Relaxed structures: ScZnAlO4

Biaxial strain was applied to ScZnAlO4 in the (0001) plane. Positive strain is tensile. Indices refer to the conventional cell of the ordered crystal (R3m). The atoms and the rest of the lattice relaxed, so that the only stress is the imposed one.

ScZnAlO4 (R3m), -1.2% biaxial strain in the (0001) plane, relaxed in PBEsol:
{"group": "R3m", "cell": {"a": 3.176, "c": 25.485}, "sites": [["Al", "3a", 0, 0, 0.2141], ["O", "3a", 0, 0, 0.1398], ["O", "3a", 0, 0, 0.2882], ["O", "3a", 0, 0, 0.7026], ["O", "3a", 0, 0, 0.8818], ["Sc", "3a", 0, 0, 0.9947], ["Zn", "3a", 0, 0, 0.7788]]}

ScZnAlO4 (R3m), -2.4% biaxial strain in the (0001) plane, relaxed in PBEsol:
{"group": "R3m", "cell": {"a": 3.137, "c": 25.74}, "sites": [["Al", "3a", 0, 0, 0.214], ["O", "3a", 0, 0, 0.1402], ["O", "3a", 0, 0, 0.288], ["O", "3a", 0, 0, 0.7029], ["O", "3a", 0, 0, 0.8818], ["Sc", "3a", 0, 0, 0.9948], ["Zn", "3a", 0, 0, 0.7783]]}

ScZnAlO4 (R3m), -3.6% biaxial strain in the (0001) plane, relaxed in PBEsol:
{"group": "R3m", "cell": {"a": 3.098, "c": 25.991}, "sites": [["Al", "3a", 0, 0, 0.7861], ["O", "3a", 0, 0, 0.1182], ["O", "3a", 0, 0, 0.2967], ["O", "3a", 0, 0, 0.7122], ["O", "3a", 0, 0, 0.8594], ["Sc", "3a", 0, 0, 0.0051], ["Zn", "3a", 0, 0, 0.2222]]}

ScZnAlO4 (R3m), -3.6% biaxial strain in the (0001) plane, other dimensions held, relaxed in PBEsol:
{"group": "R3m", "cell": {"a": 3.098, "c": 25.225}, "sites": [["Al", "3a", 0, 0, 0.786], ["O", "3a", 0, 0, 0.1182], ["O", "3a", 0, 0, 0.2969], ["O", "3a", 0, 0, 0.7121], ["O", "3a", 0, 0, 0.86], ["Sc", "3a", 0, 0, 0.0052], ["Zn", "3a", 0, 0, 0.2216]]}
